PtAuAl2 (P21/c)

This crystal was modelled from AuAl (P21/m) by making a 2 + 2 superlattice of Au and Ag (010) planes, then replacing Ag by Pt.

Our DFT code relaxed the cell in r2SCAN, with our DFT code's soft PAW datasets, plane waves to 500 eV, Gaussian smearing of 0.1 eV. A copy was also relaxed with the hybrid HSE06 (our DFT code) and the machine-learned potential PET-OMat-S.

Computing times, on virtual CPUs of a shared AMD EPYC server
Method | k-points | One run
r2SCAN (our DFT code) | 5×5×5 | 1.8 min on 1 CPU
MS1 (VASP) | 5×5×5 | not given
r2SCAN+SOC (our DFT code) | 5×5×5 | 2 min on 4 CPUs
HSE06 (our DFT code) | 5×5×5 | 65 s on 8 CPUs
PET-OMat-S | n/a | under 1 s on 1 CPU
One run is the wall time to compute the 16-atom cell from scratch, at fixed geometry with those k-points, plus any analysis of its bands, orbitals and charges, which differs between methods.

The cell's proportions changed by 24% as it relaxed. HSE06 tends to make a metal's bands too wide and its moments too large, so a GGA is often nearer to measurement. The density of states is a broadened average over interpolated bands, and can be 20% or more from the value at the Fermi level itself.

The crystal is monoclinic, P21/c (No. 14), with a = 6.963 Å, b = 6.391 Å, c = 5.889 Å, β = 90.2°. Its sites are Al 4e (0.386, 0.440, 0.316), 4e (0.133, 0.917, 0.179); Pt 4e (0.619, 0.305, 0.009); Au 4e (0.133, 0.309, 0.004).

Formation energy (eV/atom): r2SCAN gives −0.737, HSE06 gives −0.791, PET-OMat-S gives −0.680
Volume per atom (Å³): r2SCAN gives 16.38, HSE06 gives 16.32, PET-OMat-S gives 16.83
Bulk modulus (GPa): PET-OMat-S gives 118
Density of states within 0.4 eV of E_F (states/eV per atom): r2SCAN gives 0.22, HSE06 gives 0.18

It has no band gap in r2SCAN. It has none in HSE06 either. The force field EAM has no result, as it relaxes the crystal to another structure.

At 0 K, PET-OMat-S finds no imaginary vibration in a supercell of 64 atoms.